Relaxed structures: Al2PAs

In Al2PAs, a fraction x of the Al atoms was replaced by In. Every composition used one cell of 12 atoms with 6 of these sites, and the atoms and the lattice relaxed.

AlInPAs (Cm), relaxed in PBE (GPAW):
{"group": "Cm", "cell": {"a": 7.143, "b": 12.382, "c": 7.101, "beta": 109.18}, "sites": [["Al", "2a", 0.3409, 0.5, 0.5025], ["Al", "4b", 0.3383, 0.342, 0.0048], ["As", "2a", 0.4755, 0, 0.3859], ["As", "4b", 0.4712, 0.1787, 0.8889], ["In", "2a", 0.3249, 0, 0.995], ["In", "4b", 0.3272, 0.1748, 0.4949], ["P", "2a", 0.4404, 0.5, 0.8643], ["P", "4b", 0.4475, 0.3456, 0.3626]]}

In2PAs (Cm), relaxed in PBE (GPAW):
{"group": "Cm", "cell": {"a": 7.418, "b": 12.861, "c": 7.415, "beta": 109.36}, "sites": [["As", "2a", 0.4588, 0, 0.3759], ["As", "4b", 0.4585, 0.1683, 0.8748], ["In", "2a", 0.3256, 0, 0.9964], ["In", "2a", 0.3411, 0.5, 0.5038], ["In", "4b", 0.3281, 0.1713, 0.4944], ["In", "4b", 0.3384, 0.3378, 0.0055], ["P", "2a", 0.458, 0.5, 0.8744], ["P", "4b", 0.4583, 0.335, 0.3751]]}
